Computed properties of Ta2HfW5 (Pmm2)

This crystal was derived from Ta2NbW5 (Pmm2; itself made from W by substitution) by replacing Nb by Hf.

Structure relaxed by r2SCAN in our DFT code. Relaxed separately: the hybrid HSE06 (our DFT code).

Computing times, on virtual CPUs of a shared AMD EPYC server
Method | k-points | One run
r2SCAN (our DFT code) | 8×8×8 | 3.5 min on 1 CPU
MS-B86bl (VASP) | 8×8×8 | not given
r2SCAN+SOC (our DFT code) | 8×8×8 | 4.1 min on 4 CPUs
HSE06 (our DFT code) | 7×7×7 | 3.3 min on 8 CPUs
One run is the wall time to compute the 8-atom cell from scratch, at fixed geometry with those k-points, plus any analysis of its bands, orbitals and charges, which differs between methods.

The resistivity is only the part that phonons cause in a perfect, ordered crystal, by the Boltzmann equation with harmonic phonons and no thermal expansion. In tests, half of 74 compounds measured 1.1 to 2 times r2SCAN's value, or 1.2 to 2.1 times PBEsol's, in part from their defects. A quarter measured more, carbides often several times as much, and a few about a third less than was computed. Spin-orbit coupling is left out, and can matter with Hf or Ta or W: in tests with Ta, W, Re, Ir and Pt, leaving it out put the resistivity 4 to 36% low. With a mean free path under about 3 nm a real metal's resistivity begins to saturate. That is left out, and may be why PBEsol puts titanium's and vanadium's about 25% high. Vanadium's is 60% high in r2SCAN, which makes its coupling too strong. The mean over directions is the inverse of the mean conductivity, and is near a polycrystal's value. HSE06 tends to make a metal's bands too wide and its moments too large, so a GGA is often nearer to measurement.

The crystal is orthorhombic (Pmm2). Its primitive cell in POSCAR format:
Ta2HfW5
1.0
5.1524 0 0
0 5.1412 0
0 0 5.1872
Hf Ta W
1 2 5
Direct
0 0.5 0.7488
0 0.5 0.2541
0 0 0.0023
0.5 0.2503 0.9988
0.5 0.7497 0.9988
0.2527 0 0.4999
0.7473 0 0.4999
0.5 0.5 0.4975

At 0 K, r2SCAN finds no imaginary vibration in a supercell of 64 atoms. In r2SCAN it is unstable against its elements.

Property | Method and value
Formation energy (eV/atom) | r2SCAN gives 0.145, HSE06 gives 0.179
Volume per atom (Å³) | r2SCAN gives 17.18, HSE06 gives 17.14
Resistivity from phonons at 300 K (mean over directions), in μΩ cm | r2SCAN gives 67.2

It has no band gap in r2SCAN, and the states at the Fermi level are mainly W d and Ta d. It has none in HSE06 either.